Tetragonal MnCdGe2As4 from first principles

MnCdGe2As4 was derived from BeCdGe2As4 (I-4) by replacing Be by Mn.

Structure relaxed by r2SCAN in the program VASP. Also run on that structure: the hybrid HSE06 (VASP). Relaxed separately: PBEsol (GPAW) and the machine-learned potential MACE-MPA-0.

Computing times, on virtual CPUs of a shared Intel Xeon server
Method | k-points | One run
r2SCAN (VASP) | 9×9×9 | not given
PBEsol (GPAW) | 9×9×9 | 2.8 min on 8 CPUs
HSE06 (VASP) | 5×5×5 | not given
MACE-MPA-0 | n/a | under 1 s on 1 CPU
PBEsol+DMFT (w2dynamics) | 6×6×6 | not given
One run is the wall time to compute the 8-atom cell from scratch, at fixed geometry with those k-points, plus any analysis of its bands, orbitals and charges, which differs between methods. DMFT's k-points and times are for primitive cells, which can have fewer atoms, and one run covers its bands and all the iterations of its loop.

The formation energy's elemental references include antiferromagnetic fcc Mn. The density of states is a broadened average over interpolated bands, and can be 20% or more from the value at the Fermi level itself. The spins were started parallel, and another order may lie lower.

The crystal is tetragonal (I-4). Its primitive cell in POSCAR format:
MnCdGe2As4
1.0
-2.9558 2.9558 5.6063
2.9558 -2.9558 5.6063
2.9558 2.9558 -5.6063
Mn Ge As Cd
1 2 4 1
Direct
0 0 0
0.5 0.5 0
0.75 0.25 0.5
0.637 0.1504 0.0292
0.8496 0.8789 0.4866
0.1211 0.6077 0.9708
0.3923 0.363 0.5134
0.25 0.75 0.5

At 0 K, MACE-MPA-0 finds no imaginary vibration in a supercell of 64 atoms.

Band gap (eV): r2SCAN gives 0.06, HSE06 gives 0.55, PBEsol gives 0.00
Formation energy (eV/atom): r2SCAN gives −0.171, PBEsol gives 0.046, MACE-MPA-0 gives −0.031
Spin moment per atom (μB): r2SCAN gives 0.63, HSE06 gives 0.62, PBEsol gives 0.60
Volume per atom (Å³): r2SCAN gives 24.49, PBEsol gives 23.91, MACE-MPA-0 gives 25.15
Bulk modulus (GPa): MACE-MPA-0 gives 52
Density of states at E_F (states/eV per atom): PBEsol gives 0.22

The r2SCAN gap is so narrow that the bands may be crossed or inverted. Dynamical mean-field theory (PBEsol+DMFT in w2dynamics; U = 6 eV and J = 0.76 eV on Mn d; a static U of 2 eV on As p) describes the paramagnet at 600 K. Such results depend on U and J, and a gap is typically 0.6 eV off. The paramagnet is an insulator, whose states are 11% Mn d just below the gap and 69% just above. It has a gap of about 0.5 eV and unscreened d moments of up to 4.2 μB.